Relaxed structures: Ge7Si

In Ge7Si, one Ge atom in 28 (site 2 of 7) was replaced by In or Sb. All runs used one cell of 32 atoms, in which the atoms and the lattice relaxed.

In substituting for Ge (site 2 of 7) in Ge7Si (P3m1), 1 in 28, relaxed in PBEsol (GPAW):
{"group": "P3m1", "cell": {"a": 7.996, "c": 13.189}, "sites": [["Ge", "1a", 0, 0, 0.0945], ["Ge", "1a", 0, 0, 0.394], ["Ge", "1a", 0, 0, 0.9073], ["Ge", "1b", "1/3", "2/3", 0.6554], ["Ge", "1b", "1/3", "2/3", 0.844], ["Ge", "1c", "2/3", "1/3", 0.1594], ["Ge", "3d", 0.0001, 0.5, 0.4036], ["Ge", "3d", 0.0001, 0.5, 0.095], ["Ge", "3d", 0.0009, 0.5005, 0.9098], ["Ge", "3d", 0.1675, 0.335, 0.1583], ["Ge", "3d", 0.3372, 0.1686, 0.8453], ["Ge", "3d", 0.3424, 0.1712, 0.6597], ["Ge", "3d", 0.501, 0.002, 0.5915], ["In", "1a", 0, 0, 0.587], ["Si", "1c", "2/3", "1/3", 0.3442], ["Si", "3d", 0.1672, 0.3343, 0.3415]]}

Sb substituting for Ge (site 2 of 7) in Ge7Si (P3m1), 1 in 28, relaxed in PBEsol (GPAW):
{"group": "P3m1", "cell": {"a": 8.054, "c": 13.118}, "sites": [["Ge", "1a", 0, 0, 0.0954], ["Ge", "1a", 0, 0, 0.3906], ["Ge", "1a", 0, 0, 0.9069], ["Ge", "1b", "1/3", "2/3", 0.6573], ["Ge", "1b", "1/3", "2/3", 0.8465], ["Ge", "1c", "2/3", "1/3", 0.1582], ["Ge", "3d", 0.0001, 0.5001, 0.0963], ["Ge", "3d", 0.001, 0.5005, 0.9092], ["Ge", "3d", 0.0039, 0.502, 0.5892], ["Ge", "3d", 0.1668, 0.3337, 0.1573], ["Ge", "3d", 0.3353, 0.1676, 0.8482], ["Ge", "3d", 0.3543, 0.1772, 0.6596], ["Ge", "3d", 0.5006, 0.0011, 0.4013], ["Sb", "1a", 0, 0, 0.5919], ["Si", "1c", "2/3", "1/3", 0.3433], ["Si", "3d", 0.1685, 0.337, 0.3423]]}
